Mn3Pt2Si (I-42d)

The starting structure is that of Ta3Ni2Si (Fd-3m), with Ta replaced by Mn, and Ni replaced by Pt.

VASP relaxed the atoms and the lattice in PBE, with PBE PAW potentials (Si, Mn_pv, Pt), a 520 eV cutoff, Gaussian smearing of 0.1 eV and 4×4×4 k-points along the computed cell's own vectors. The spins are collinear and spin–orbit coupling is left out, so no moment has an orbital part. An atom's moment is the part within a sphere round it, so the atoms' moments needn't add up to the cell's. In a test, such moments on V to Ni lay typically 0.2 to 0.4 μB from measured ordered moments. In a test, a search of spin orders like the one below ended with antiparallel spins for three in four known antiferromagnets, and with parallel ones for seven in eight ferromagnets.

Computing times, on virtual CPUs of a shared server
Method | k-points | Work | Runs | Total CPU time
PBE (VASP) | 4×4×4 | 1 cell of 24 atoms, relaxed | 9 | 7.3 h
A total includes any relaxation, mostly from another method's geometry, and further runs for band edges, spin states, other properties or references, whose cells and meshes can differ.

The relaxed crystal lies within 0.1 Å of the higher symmetry I41/amd. In a test of crystals so near a higher symmetry, about one in twenty had stopped over 1 meV per atom short of its minimum. The PBE formation energy is against the pure elements, each relaxed by the same method, and has no fitted corrections. In a test on known compounds, such values lay typically 0.05 eV per atom from measured enthalpies, and over 0.18 in one case of ten. It doesn't show whether the crystal is stable against other compounds.

The crystal is tetragonal (I-42d). Its 24-atom cell in JSON:
{"lattice_angstrom": [[0.0, 5.6712, 5.6615], [5.6615, 0.0, 5.6615], [5.6615, 5.6712, 0.0]], "species": ["Si", "Si", "Si", "Si", "Mn", "Mn", "Mn", "Mn", "Mn", "Mn", "Mn", "Mn", "Mn", "Mn", "Mn", "Mn", "Pt", "Pt", "Pt", "Pt", "Pt", "Pt", "Pt", "Pt"], "fractional": [[0.6247, 0.625, 0.6253], [0.125, 0.6247, 0.625], [0.6253, 0.125, 0.6247], [0.625, 0.6253, 0.125], [0.1917, 0.8083, 0.1917], [0.43, 0.0725, 0.0658], [0.0658, 0.4317, 0.43], [0.4417, 0.0583, 0.4417], [0.0725, 0.0658, 0.4317], [0.4317, 0.43, 0.0725], [0.1842, 0.1775, 0.82], [0.8183, 0.1842, 0.1775], [0.1775, 0.82, 0.8183], [0.82, 0.8183, 0.1842], [0.0583, 0.4417, 0.0583], [0.8083, 0.1917, 0.8083], [0.8362, 0.8427, 0.8408], [0.7697, 0.4092, 0.4073], [0.4138, 0.7697, 0.4092], [0.4073, 0.4138, 0.7697], [0.8408, 0.4803, 0.8362], [0.8427, 0.8408, 0.4803], [0.4803, 0.8362, 0.8427], [0.4092, 0.4073, 0.4138]]}

Spin moments in μB, in the same order of atoms:
PBE: 0.00 0.00 0.00 0.00 3.69 3.66 3.66 3.69 −3.66 −3.66 −3.66 3.66 3.66 −3.66 −3.69 −3.69 −0.04 −0.04 0.04 −0.04 −0.04 0.04 0.04 0.04

Net spin moment of the 24-atom cell: PBE gives 0.00 μB
Formation energy: PBE gives −0.291 eV/atom
Volume: PBE gives 15.15 Å³ per atom

In PBE the state given has antiparallel spins that cancel, and no gap or one of under 0.1 eV. Its spins started with sizes of 4 μB on Mn. The crystal was first relaxed from a start with parallel spins, and two other patterns of signs were then tried at that geometry. The lower lay 11 meV per atom of Mn below the first state, so it was relaxed in its turn and is the one given. The first had parallel spins, with a net moment of 46.63 μB for this cell. An order that wasn't tried may lie lower. The relaxation kept the symmetry of the atoms and their starting spins. Any distortions of under 0.02 Å were then averaged out. The crystal started in the space group Fd-3m and ended in I-42d. That change may belong to this one state at 0 K, and need not be seen in a sample.